Relaxed structures: LaHf2Zn9

One point defect at a time was put into LaHf2Zn9: Zn vacancy (site 2 of 3); Hf vacancy. The perfect cell has 36 atoms. Its lattice was held, and the atoms relaxed.

LaHf2Zn9 (R-3m), relaxed in r2SCAN:
{"group": "R-3m", "cell": {"a": 5.277, "c": 25.153}, "sites": [["Hf", "6c", 0, 0, 0.1458], ["La", "3a", 0, 0, 0], ["Zn", "3b", 0, 0, 0.5], ["Zn", "6c", 0, 0, 0.3359], ["Zn", "18h", 0.0091, 0.5045, 0.913]]}

LaHf2Zn9 (R-3m), relaxed in PBEsol:
{"group": "R-3m", "cell": {"a": 5.238, "c": 24.956}, "sites": [["Hf", "6c", 0, 0, 0.1458], ["La", "3a", 0, 0, 0], ["Zn", "3b", 0, 0, 0.5], ["Zn", "6c", 0, 0, 0.3358], ["Zn", "18h", 0.009, 0.5045, 0.9131]]}

LaHf2Zn9 (started in R-3m), relaxed in r2SCAN+D3(BJ)-ATM:
{"group": "C2/m", "cell": {"a": 9.105, "b": 5.257, "c": 8.88, "beta": 109.99}, "sites": [["Hf", "4i", 0.1456, 0, 0.4371], ["La", "2a", 0, 0, 0], ["Zn", "2d", 0, 0.5, 0.5], ["Zn", "4i", 0.0914, 0.5, 0.2607], ["Zn", "4i", 0.1642, 0.5, 0.9926], ["Zn", "8j", 0.1654, 0.2433, 0.7393]]}

A neutral Zn vacancy (site 2 of 3) in LaHf2Zn9 (R-3m), 36-atom cell, relaxed in r2SCAN:
35
Lattice="0 3.0467 -8.3842 7.9157 -4.5701 0 -7.9157 -4.5701 0" pbc="T T T"
La 0 -5.894 -8.371
La -2.468 -1.625 -8.382
La 2.468 -1.625 -8.382
Zn -5.28 -3.049 -8.321
Zn 5.28 -3.049 -8.321
Zn -3.928 -3.844 -6.197
Zn -1.343 -3.825 -6.219
Zn 1.343 -3.825 -6.219
Zn 3.928 -3.844 -6.197
Zn -5.256 -1.482 -6.2
Zn 0 -1.492 -6.214
Zn 5.256 -1.482 -6.2
Zn -1.274 0.756 -6.197
Zn 1.274 0.756 -6.197
Hf 0 -6.069 -4.722
Hf -2.614 -1.537 -4.73
Hf 2.614 -1.537 -4.73
Zn -5.266 -3.054 -4.197
Zn 5.266 -3.054 -4.197
Zn 0 -3.031 -4.206
Hf -2.655 -4.587 -3.636
Hf 2.655 -4.587 -3.636
Hf 0 0.034 -3.63
Zn -1.295 -6.838 -2.207
Zn 1.295 -6.838 -2.207
Zn -5.251 -4.614 -2.178
Zn 0 -4.599 -2.214
Zn 5.251 -4.614 -2.178
Zn -3.904 -2.291 -2.181
Zn 3.904 -2.291 -2.181
Zn -1.344 -2.235 -2.177
Zn 1.344 -2.235 -2.177
Zn -5.152 -3.119 -0.058
Zn 5.152 -3.119 -0.058
Zn 0 -2.9 -0.056

A neutral Zn vacancy (site 2 of 3) in LaHf2Zn9 (R-3m), 36-atom cell, relaxed in PBEsol:
35
Lattice="0 3.0242 -8.3185 7.8571 -4.5363 0 -7.8571 -4.5363 0" pbc="T T T"
La 0 -5.863 -8.309
Zn -5.24 -3.026 -8.257
Zn 5.24 -3.026 -8.257
La -2.458 -1.607 -8.317
La 2.458 -1.607 -8.317
Zn -1.329 -3.796 -6.187
Zn 1.329 -3.796 -6.187
Zn -5.22 -1.471 -6.153
Zn 0 -1.485 -6.181
Zn 5.22 -1.471 -6.153
Zn -1.265 0.748 -6.15
Zn 1.265 0.748 -6.15
Zn -3.898 -3.812 -6.149
Zn 3.898 -3.812 -6.149
Hf 0 -6.024 -4.673
Hf -2.596 -1.525 -4.693
Hf 2.596 -1.525 -4.693
Zn -5.233 -3.028 -4.16
Zn 0 -3.014 -4.177
Zn 5.233 -3.028 -4.16
Hf -2.634 -4.551 -3.612
Hf 2.634 -4.551 -3.612
Hf 0 0.032 -3.605
Zn -1.283 -6.786 -2.17
Zn 1.283 -6.786 -2.17
Zn -5.211 -4.58 -2.16
Zn 0 -4.566 -2.179
Zn 5.211 -4.58 -2.16
Zn -3.875 -2.273 -2.161
Zn 3.875 -2.273 -2.161
Zn -1.334 -2.22 -2.162
Zn 1.334 -2.22 -2.162
Zn -5.119 -3.093 -0.055
Zn 5.119 -3.093 -0.055
Zn 0 -2.886 -0.055

A neutral Zn vacancy (site 2 of 3) in LaHf2Zn9 (R-3m), 36-atom cell, relaxed in r2SCAN+D3(BJ)-ATM:
35
Lattice="0 3.0351 -8.3447 7.8853 -4.5526 0 -7.8853 -4.5526 0" pbc="T T T"
La 0 -5.871 -8.333
Zn -5.26 -3.037 -8.282
Zn 5.26 -3.037 -8.282
La -2.458 -1.619 -8.343
La 2.458 -1.619 -8.343
Zn -3.913 -3.829 -6.169
Zn -1.336 -3.81 -6.197
Zn 1.336 -3.81 -6.197
Zn 3.913 -3.829 -6.169
Zn -5.236 -1.477 -6.173
Zn 0 -1.487 -6.191
Zn 5.236 -1.477 -6.173
Zn -1.269 0.753 -6.169
Zn 1.269 0.753 -6.169
Hf 0 -6.044 -4.704
Hf -2.603 -1.532 -4.711
Hf 2.603 -1.532 -4.711
Zn -5.247 -3.041 -4.176
Zn 0 -3.02 -4.188
Zn 5.247 -3.041 -4.176
Hf -2.645 -4.571 -3.616
Hf 2.645 -4.571 -3.616
Hf 0 0.036 -3.61
Zn -1.289 -6.811 -2.191
Zn 1.289 -6.811 -2.191
Zn -5.231 -4.596 -2.165
Zn 0 -4.582 -2.199
Zn 5.231 -4.596 -2.165
Zn -3.889 -2.282 -2.168
Zn 3.889 -2.282 -2.168
Zn -1.339 -2.227 -2.165
Zn 1.339 -2.227 -2.165
Zn -5.131 -3.107 -0.055
Zn 5.131 -3.107 -0.055
Zn 0 -2.888 -0.053

A neutral Hf vacancy in LaHf2Zn9 (R-3m), 36-atom cell, relaxed in r2SCAN:
35
Lattice="0 3.0467 -8.3842 7.9157 -4.5701 0 -7.9157 -4.5701 0" pbc="T T T"
La 0 -6.081 -8.268
Zn -5.276 -3.05 -8.316
Zn 5.276 -3.05 -8.316
Zn 0 -3.032 -8.313
Zn -3.915 -3.835 -6.191
Zn 3.915 -3.835 -6.191
Zn -1.386 -3.749 -6.212
Zn 1.386 -3.749 -6.212
Zn -5.199 -1.5 -6.204
Zn 0 -1.47 -6.198
Zn 5.199 -1.5 -6.204
Zn -1.34 0.684 -6.205
Zn 1.34 0.684 -6.205
Hf -2.641 -1.52 -4.706
Hf 2.641 -1.52 -4.706
Zn -5.254 -3.056 -4.195
Zn 5.254 -3.056 -4.195
Zn 0 -3.034 -4.198
Hf -2.547 -4.625 -3.686
Hf 2.547 -4.625 -3.686
Hf 0 0.096 -3.692
Zn -1.273 -6.855 -2.169
Zn 1.273 -6.855 -2.169
Zn -5.261 -4.603 -2.189
Zn 0 -4.616 -2.164
Zn 5.261 -4.603 -2.189
Zn -3.907 -2.299 -2.191
Zn 3.907 -2.299 -2.191
Zn -1.326 -2.226 -2.192
Zn 1.326 -2.226 -2.192
La -2.639 -4.573 -0.073
La 2.639 -4.573 -0.073
Zn -5.276 -3.056 -0.037
Zn 5.276 -3.056 -0.037
Zn 0 -3.021 -0.038

A neutral Hf vacancy in LaHf2Zn9 (R-3m), 36-atom cell, relaxed in PBEsol:
35
Lattice="0 3.0242 -8.3185 7.8571 -4.5363 0 -7.8571 -4.5363 0" pbc="T T T"
Zn -5.235 -3.028 -8.255
Zn 0 -3.009 -8.252
Zn 5.235 -3.028 -8.255
La 0 -6.039 -8.22
Zn -1.372 -3.728 -6.165
Zn 1.372 -3.728 -6.165
Zn -5.169 -1.487 -6.156
Zn 0 -1.46 -6.151
Zn 5.169 -1.487 -6.156
Zn -1.326 0.686 -6.16
Zn 1.326 0.686 -6.16
Zn -3.886 -3.806 -6.144
Zn 3.886 -3.806 -6.144
Hf -2.622 -1.509 -4.671
Hf 2.622 -1.509 -4.671
Zn -5.217 -3.033 -4.16
Zn 0 -3.013 -4.163
Zn 5.217 -3.033 -4.16
Hf -2.531 -4.588 -3.65
Hf 2.531 -4.588 -3.65
Hf 0 0.094 -3.666
Zn -1.264 -6.805 -2.151
Zn 1.264 -6.805 -2.151
Zn -5.221 -4.57 -2.169
Zn 5.221 -4.57 -2.169
Zn -3.877 -2.282 -2.17
Zn 3.877 -2.282 -2.17
Zn -1.316 -2.209 -2.172
Zn 1.316 -2.209 -2.172
Zn 0 -4.581 -2.147
La -2.62 -4.538 -0.066
La 2.62 -4.538 -0.066
Zn -5.236 -3.033 -0.037
Zn 0 -3.001 -0.039
Zn 5.236 -3.033 -0.037

A neutral Hf vacancy in LaHf2Zn9 (R-3m), 36-atom cell, relaxed in r2SCAN+D3(BJ)-ATM:
35
Lattice="0 3.0351 -8.3447 7.8853 -4.5526 0 -7.8853 -4.5526 0" pbc="T T T"
Zn -5.255 -3.038 -8.279
Zn 0 -3.02 -8.276
Zn 5.255 -3.038 -8.279
La 0 -6.059 -8.226
Zn -3.899 -3.82 -6.164
Zn 3.899 -3.82 -6.164
Zn -1.377 -3.738 -6.184
Zn 1.377 -3.738 -6.184
Zn -5.183 -1.495 -6.177
Zn 0 -1.463 -6.171
Zn 5.183 -1.495 -6.177
Zn -1.335 0.685 -6.178
Zn 1.335 0.685 -6.178
Hf -2.632 -1.514 -4.685
Hf 2.632 -1.514 -4.685
Zn -5.235 -3.044 -4.175
Zn 0 -3.024 -4.178
Zn 5.235 -3.044 -4.175
Hf -2.533 -4.609 -3.668
Hf 2.533 -4.609 -3.668
Hf 0 0.099 -3.674
Zn -1.267 -6.829 -2.158
Zn 1.267 -6.829 -2.158
Zn -5.242 -4.585 -2.177
Zn 0 -4.599 -2.153
Zn 5.242 -4.585 -2.177
Zn -3.893 -2.29 -2.179
Zn 3.893 -2.29 -2.179
Zn -1.32 -2.218 -2.179
Zn 1.32 -2.218 -2.179
La -2.63 -4.555 -0.071
La 2.63 -4.555 -0.071
Zn -5.256 -3.044 -0.036
Zn 0 -3.01 -0.038
Zn 5.256 -3.044 -0.036
